Computed properties of Ta3Pb3C4Ge2 (Pmm2)

This crystal was built from Sn3Si3C4Ge2 (Pmm2; itself made from SiC by substitution) by replacing Si by Pb, then replacing Sn by Ta.

The geometry is from PBEsol (VASP, 520 eV cutoff) under symmetry constraints. Single-point runs followed with the hybrid HSE06 (VASP) and r2SCAN (VASP). Values from the machine-learned potential PET-OMAD-S follow a separate relaxation.

Computing times, on virtual CPUs of a shared AMD EPYC server
Method | k-points | One run
PBEsol (VASP) | 8×8×2 | 3 min on 8 CPUs
r2SCAN (VASP) | 8×8×2 | 5.2 min on 8 CPUs
HSE06 (VASP) | 8×8×2 | 65 min on 16 CPUs
PET-OMAD-S | n/a | under 1 s on 1 CPU
One run is the wall time to compute the 12-atom cell from scratch, at fixed geometry with those k-points, plus any analysis of its bands, orbitals and charges, which differs between methods. HSE06 (VASP) takes its exact exchange from every second k-point along each axis.

A machine-learned potential finds that this structure, once disturbed, distorts and gains at least 254 meV per atom. The formation energy's elemental references include diamond-cubic C. HSE06 tends to make a metal's bands too wide and its moments too large, so a GGA is often nearer to measurement. The density of states is a broadened average over interpolated bands, and can be 20% or more from the value at the Fermi level itself.

The crystal is orthorhombic (Pmm2). Its primitive cell in fractional coordinates:
a, b, c = 3.549, 3.653, 18.076 Å; α, β, γ = 90°, 90°, 90°
C 0 0 0.0152
C 0.5 0.5 0.1913
C 0 0 0.3055
C 0.5 0.5 0.464
Pb 0 0.5 0.3866
Pb 0.5 0 0.541
Pb 0 0.5 0.1016
Ge 0 0 0.666
Ge 0.5 0.5 0.862
Ta 0.5 0 0.2458
Ta 0 0.5 0.7619
Ta 0.5 0 0.9592

At 0 K, PET-OMAD-S finds it unstable, with imaginary vibration at the zone centre (down to 64i cm⁻¹). In PBEsol it is unstable against its elements.

Property | Method and value
Formation energy (eV/atom) | PBEsol gives 0.974, PET-OMAD-S gives 0.969
Volume per atom (Å³) | PBEsol gives 19.53, PET-OMAD-S gives 19.35
Density of states within 0.4 eV of E_F (states/eV per atom) | PBEsol gives 0.55, HSE06 gives 0.37, r2SCAN gives 0.49

It has no band gap in PBEsol. It has none in HSE06 either.